Relaxed structures: WMoReS6

A uniaxial stress strained a sheet of WMoReS6 in its plane, at right angles to a shortest lattice vector. Positive strain is tensile. The atoms and the rest of the lattice relaxed, so that the only stress is the imposed one.

A sheet of WMoReS6, relaxed in r2SCAN (VASP):
9
Lattice="8.3954 -1.5876 0 0 3.1753 0 0 0 16.1903" pbc="T T F"
S 3.717 0 6.537
S 0.958 1.588 6.532
S 6.528 1.588 6.615
Mo 0.098 0 8.096
Re 5.5 0 8.096
W 2.778 1.588 8.096
S 6.528 1.588 9.577
S 3.717 0 9.655
S 0.958 1.588 9.66

A sheet of WMoReS6, relaxed in PBEsol (VASP):
9
Lattice="8.2701 -1.5623 0 0 3.1247 0 0 0 16.1903" pbc="T T F"
S 3.66 0 6.512
S 0.943 1.562 6.517
S 6.436 1.562 6.605
Mo 0.099 0 8.096
Re 5.407 0 8.096
W 2.74 1.562 8.096
S 6.436 1.562 9.587
S 3.66 0 9.68
S 0.943 1.562 9.675

A sheet of WMoReS6, -2.4% uniaxial strain in its plane, at right angles to a shortest lattice vector, relaxed in r2SCAN (VASP):
9
Lattice="8.1963 -1.6321 0 0 3.2642 0 0 0 16.1903" pbc="T T F"
S 3.645 0 6.557
S 0.919 1.632 6.555
S 6.35 1.632 6.603
Mo 0.032 0 8.096
Re 5.447 0 8.096
W 2.746 1.632 8.096
S 3.645 0 9.635
S 0.919 1.632 9.637
S 6.35 1.632 9.589

A sheet of WMoReS6, -2.4% uniaxial strain in its plane, at right angles to a shortest lattice vector, relaxed in PBEsol (VASP):
9
Lattice="8.072 -1.5704 0 0 3.1408 0 0 0 16.1903" pbc="T T F"
S 3.58 0 6.502
S 0.909 1.57 6.512
S 6.273 1.57 6.566
Mo 0.065 0 8.096
Re 5.316 0 8.096
W 2.691 1.57 8.096
S 6.273 1.57 9.626
S 3.58 0 9.69
S 0.909 1.57 9.68

A sheet of WMoReS6, -1.2% uniaxial strain in its plane, at right angles to a shortest lattice vector, relaxed in r2SCAN (VASP):
9
Lattice="8.297 -1.5956 0 0 3.1912 0 0 0 16.1903" pbc="T T F"
S 3.675 0 6.533
S 0.943 1.596 6.53
S 6.449 1.596 6.608
Mo 0.093 0 8.096
Re 5.446 0 8.096
W 2.751 1.596 8.096
S 6.449 1.596 9.584
S 3.675 0 9.658
S 0.943 1.596 9.662

A sheet of WMoReS6, -1.2% uniaxial strain in its plane, at right angles to a shortest lattice vector, relaxed in PBEsol (VASP):
9
Lattice="8.1712 -1.5664 0 0 3.1328 0 0 0 16.1903" pbc="T T F"
S 3.619 0 6.506
S 0.927 1.566 6.514
S 6.356 1.566 6.591
Mo 0.089 0 8.096
Re 5.355 0 8.096
W 2.713 1.566 8.096
S 6.356 1.566 9.601
S 3.619 0 9.686
S 0.927 1.566 9.678

A sheet of WMoReS6, +1.2% uniaxial strain in its plane, at right angles to a shortest lattice vector, relaxed in r2SCAN (VASP):
9
Lattice="8.4986 -1.5818 0 0 3.1637 0 0 0 16.1903" pbc="T T F"
S 3.761 0 6.542
S 0.975 1.582 6.535
S 6.61 1.582 6.625
Mo 0.103 0 8.096
Re 5.559 0 8.096
W 2.808 1.582 8.096
S 3.761 0 9.65
S 6.61 1.582 9.567
S 0.975 1.582 9.657

A sheet of WMoReS6, +1.2% uniaxial strain in its plane, at right angles to a shortest lattice vector, relaxed in PBEsol (VASP):
9
Lattice="8.3697 -1.559 0 0 3.1179 0 0 0 16.1903" pbc="T T F"
S 3.702 0 6.521
S 0.959 1.559 6.522
S 6.516 1.559 6.617
Mo 0.103 0 8.096
Re 5.464 0 8.096
W 2.768 1.559 8.096
S 6.516 1.559 9.575
S 3.702 0 9.671
S 0.959 1.559 9.67

A sheet of WMoReS6, +2.4% uniaxial strain in its plane, at right angles to a shortest lattice vector, relaxed in r2SCAN (VASP):
9
Lattice="8.5994 -1.5766 0 0 3.1532 0 0 0 16.1903" pbc="T T F"
S 3.805 0 6.547
S 0.99 1.577 6.538
S 6.688 1.577 6.633
Mo 0.106 0 8.096
Re 5.619 0 8.096
W 2.838 1.577 8.096
S 3.805 0 9.645
S 6.688 1.577 9.559
S 0.99 1.577 9.654

A sheet of WMoReS6, +2.4% uniaxial strain in its plane, at right angles to a shortest lattice vector, relaxed in PBEsol (VASP):
9
Lattice="8.469 -1.5547 0 0 3.1094 0 0 0 16.1903" pbc="T T F"
S 3.745 0 6.527
S 0.975 1.555 6.526
S 6.594 1.555 6.628
Mo 0.108 0 8.096
Re 5.52 0 8.096
W 2.797 1.555 8.096
S 6.594 1.555 9.564
S 3.745 0 9.665
S 0.975 1.555 9.666

A sheet of WMoReS6, +2.4% uniaxial strain in its plane, at right angles to a shortest lattice vector, other dimensions held, relaxed in r2SCAN (VASP):
9
Lattice="8.5994 -1.5878 0 0 3.1756 0 0 0 16.1903" pbc="T T F"
S 0.989 1.588 6.544
S 3.806 0 6.553
S 6.687 1.588 6.635
Mo 0.104 0 8.096
Re 5.625 0 8.096
W 2.84 1.588 8.096
S 3.806 0 9.639
S 0.989 1.588 9.648
S 6.687 1.588 9.557

A sheet of WMoReS6, +2.4% uniaxial strain in its plane, at right angles to a shortest lattice vector, other dimensions held, relaxed in PBEsol (VASP):
9
Lattice="8.469 -1.5625 0 0 3.1249 0 0 0 16.1903" pbc="T T F"
S 3.745 0 6.532
S 0.974 1.562 6.53
S 6.593 1.562 6.63
Mo 0.107 0 8.096
Re 5.525 0 8.096
W 2.797 1.562 8.096
S 6.593 1.562 9.562
S 3.745 0 9.66
S 0.974 1.562 9.662
